Relaxed structures: Pb2ZrTiO6

The crystal structure of Pb2ZrTiO6 was changed from Amm2 to P4mm or R3m. The composition was held, and the atoms and the lattice relaxed within each structure's symmetry.

Pb2ZrTiO6 (P4mm), relaxed in LDA (VASP):
{"group": "P4mm", "cell": {"a": 5.593, "c": 4.206}, "sites": [["O", "1a", 0, 0, 0.125], ["O", "1b", 0.5, 0.5, 0.086], ["O", "4d", 0.2413, 0.2413, 0.6329], ["Pb", "2c", 0, 0.5, 0.9984], ["Ti", "1a", 0, 0, 0.5434], ["Zr", "1b", 0.5, 0.5, 0.5563]]}

Pb2ZrTiO6 (R3m), relaxed in LDA (VASP) (doubtful):
{"group": "R3m", "cell": {"a": 5.662, "c": 14.033}, "sites": [["O", "9b", 0.1674, 0.3348, 0.5779], ["O", "9b", 0.1775, 0.3551, 0.0834], ["Pb", "3a", 0, 0, 0.2805], ["Pb", "3a", 0, 0, 0.7788], ["Ti", "3a", 0, 0, 0.5122], ["Zr", "3a", 0, 0, 0.0124]]}
